Relaxed structures: Mo5RuAgAl

One point defect at a time was put into Mo5RuAgAl: Ag vacancy; Mo-on-Ag antisite; O interstitial. The perfect cell has 32 atoms. Its lattice was held, and the atoms relaxed.

Mo5RuAgAl (Pmm2), relaxed in r2SCAN:
{"group": "Pmm2", "cell": {"a": 4.933, "b": 4.976, "c": 4.976}, "sites": [["Ag", "1d", 0.5, 0.5, 0.5089], ["Al", "1a", 0, 0, 0.9887], ["Mo", "1c", 0.5, 0, 0.2476], ["Mo", "2f", 0.2419, 0.5, 0.005], ["Mo", "2g", 0, 0.2414, 0.4909], ["Ru", "1c", 0.5, 0, 0.7629]]}

A neutral Ag vacancy in Mo5RuAgAl (Pmm2), 32-atom cell, relaxed in r2SCAN:
{"group": "Imm2", "cell": {"a": 9.866, "b": 9.951, "c": 9.953}, "sites": [["Ag", "2a", 0, 0, 0.4962], ["Ag", "2b", 0, 0.5, 0.4952], ["Ag", "2b", 0, 0.5, 0.9966], ["Al", "8e", 0.2496, 0.2496, 0.255], ["Mo", "4c", 0.1248, 0, 0.241], ["Mo", "4c", 0.1254, 0, 0.7571], ["Mo", "4c", 0.1279, 0.5, 0.7481], ["Mo", "4c", 0.1294, 0.5, 0.2471], ["Mo", "4d", 0, 0.2412, 0.1211], ["Mo", "4d", 0, 0.2494, 0.6253], ["Mo", "8e", 0.2405, 0.1242, 0.0034], ["Mo", "8e", 0.2498, 0.129, 0.5042], ["Ru", "4d", 0, 0.2414, 0.8743], ["Ru", "4d", 0, 0.2499, 0.3688]]}

A neutral Ag vacancy in Mo5RuAgAl (Pmm2), 32-atom cell, relaxed in PBEsol:
{"group": "Imm2", "cell": {"a": 9.814, "b": 9.886, "c": 9.897}, "sites": [["Ag", "2a", 0, 0, 0.4966], ["Ag", "2b", 0, 0.5, 0.496], ["Ag", "2b", 0, 0.5, 0.9972], ["Al", "8e", 0.2496, 0.2497, 0.2544], ["Mo", "4c", 0.1244, 0, 0.2414], ["Mo", "4c", 0.1249, 0, 0.7571], ["Mo", "4c", 0.1276, 0.5, 0.7485], ["Mo", "4c", 0.1287, 0.5, 0.2479], ["Mo", "4d", 0, 0.2412, 0.121], ["Mo", "4d", 0, 0.2494, 0.6253], ["Mo", "8e", 0.2407, 0.1238, 0.003], ["Mo", "8e", 0.2499, 0.1283, 0.5037], ["Ru", "4d", 0, 0.2414, 0.8745], ["Ru", "4d", 0, 0.2498, 0.3692]]}

A neutral Mo-on-Ag antisite in Mo5RuAgAl (Pmm2), 32-atom cell, relaxed in r2SCAN:
{"group": "Imm2", "cell": {"a": 9.866, "b": 9.951, "c": 9.953}, "sites": [["Ag", "2a", 0, 0, 0.4976], ["Ag", "2b", 0, 0.5, 0.4941], ["Ag", "2b", 0, 0.5, 0.9914], ["Al", "8e", 0.2497, 0.2503, 0.7554], ["Mo", "2a", 0, 0, 0.0016], ["Mo", "4c", 0.1257, 0, 0.7513], ["Mo", "4c", 0.1271, 0, 0.2491], ["Mo", "4c", 0.1284, 0.5, 0.2476], ["Mo", "4c", 0.1295, 0.5, 0.7444], ["Mo", "4d", 0, 0.2491, 0.625], ["Mo", "4d", 0, 0.2544, 0.1246], ["Mo", "8e", 0.2481, 0.1267, 0.0031], ["Mo", "8e", 0.2482, 0.3709, 0.0054], ["Ru", "4d", 0, 0.2454, 0.368], ["Ru", "4d", 0, 0.2466, 0.8697]]}

A neutral Mo-on-Ag antisite in Mo5RuAgAl (Pmm2), 32-atom cell, relaxed in PBEsol:
{"group": "Imm2", "cell": {"a": 9.814, "b": 9.886, "c": 9.897}, "sites": [["Ag", "2a", 0, 0, 0.4977], ["Ag", "2b", 0, 0.5, 0.4948], ["Ag", "2b", 0, 0.5, 0.9926], ["Al", "8e", 0.2497, 0.2504, 0.755], ["Mo", "2a", 0, 0, 0.001], ["Mo", "4c", 0.1256, 0, 0.7512], ["Mo", "4c", 0.1267, 0, 0.2489], ["Mo", "4c", 0.128, 0.5, 0.2482], ["Mo", "4c", 0.1286, 0.5, 0.7451], ["Mo", "4d", 0, 0.2493, 0.6248], ["Mo", "4d", 0, 0.2537, 0.1245], ["Mo", "8e", 0.2481, 0.1264, 0.0029], ["Mo", "8e", 0.2485, 0.3717, 0.0048], ["Ru", "4d", 0, 0.2462, 0.3688], ["Ru", "4d", 0, 0.2464, 0.8703]]}

A neutral O interstitial in Mo5RuAgAl (Pmm2), 32-atom cell, relaxed in r2SCAN:
33
Lattice="4.9756 4.9331 4.9764 -4.9756 4.9331 -4.9764 -4.9756 4.9331 4.9764" pbc="T T T"
Mo -3.793 4.976 -2.754
Ag -7.431 7.392 -2.369
O -2.455 4.976 -1.3
Ru -4.949 7.438 -1.179
Al -4.981 4.976 -0.048
Mo -7.432 8.72 -0.007
Mo -2.457 8.707 0.016
Mo -2.457 3.692 0.222
Mo -2.457 6.259 0.222
Mo 0.001 2.5 1.228
Mo -4.913 7.452 1.228
Mo 0.001 7.452 1.228
Mo -6.094 9.909 2.222
Mo -3.726 4.976 2.446
Mo -1.187 4.976 2.446
Mo 1.237 4.976 2.44
Mo -3.732 9.909 2.437
Mo -1.179 9.909 2.438
Ag -7.432 7.435 2.514
Ag -2.456 7.493 2.607
Ru -4.939 7.447 3.797
Ru 0.026 7.447 3.797
Ru -4.939 12.371 3.797
Al -4.981 4.976 4.846
Al 0.069 4.976 4.845
Al -4.908 9.909 4.928
Mo -2.456 6.165 4.969
Mo 2.519 6.177 4.993
Mo -2.456 8.723 5.024
Mo -2.456 11.095 5.024
Mo 0.063 7.433 6.204
Mo -1.174 9.909 7.416
Ag -2.456 7.45 7.49

A neutral O interstitial in Mo5RuAgAl (Pmm2), 32-atom cell, relaxed in PBEsol:
33
Lattice="4.9428 4.907 4.9483 -4.9428 4.907 -4.9483 -4.9428 4.907 4.9483" pbc="T T T"
Mo -3.76 4.949 -2.74
Ag -7.383 7.353 -2.365
O -2.44 4.95 -1.287
Ru -4.915 7.398 -1.179
Al -4.94 4.95 -0.047
Mo -7.383 8.661 -0.012
Mo -2.44 8.662 0.013
Mo -2.44 3.672 0.218
Mo -2.44 6.226 0.218
Mo 0.006 2.487 1.226
Mo -4.886 7.412 1.226
Mo 0.006 7.412 1.226
Mo -6.063 9.856 2.209
Mo -3.695 4.95 2.442
Mo -1.185 4.949 2.443
Mo 1.235 4.949 2.426
Mo -3.701 9.856 2.431
Mo -1.178 9.857 2.431
Ag -7.383 7.396 2.5
Ag -2.44 7.453 2.584
Ru -4.907 7.408 3.77
Ru 0.027 7.408 3.77
Ru -4.907 12.305 3.77
Al -4.948 4.949 4.822
Al 0.068 4.949 4.822
Mo -2.44 6.145 4.936
Al -4.882 9.856 4.901
Mo 2.503 6.144 4.961
Mo -2.44 8.665 4.992
Mo -2.44 11.048 4.992
Mo 0.057 7.394 6.175
Ag -2.44 7.41 7.448
Mo -1.172 9.856 7.375
